Relaxed structures: SnSb

In SnSb, every Sb atom was replaced by P, Ge or As. Each began in the structure of SnSb, and the atoms and the lattice relaxed within its symmetry.

SnGe (Fm-3m), relaxed in PBE (GPAW):
{"group": "Fm-3m", "cell": {"a": 5.797}, "sites": [["Ge", "4a", 0, 0, 0], ["Sn", "4b", 0, 0, 0.5]]}

SnAs (Fm-3m), held on the lattice of SnSb, relaxed in PBE (GPAW):
{"group": "Fm-3m", "cell": {"a": 6.177}, "sites": [["As", "4a", 0, 0, 0], ["Sn", "4b", 0, 0, 0.5]]}
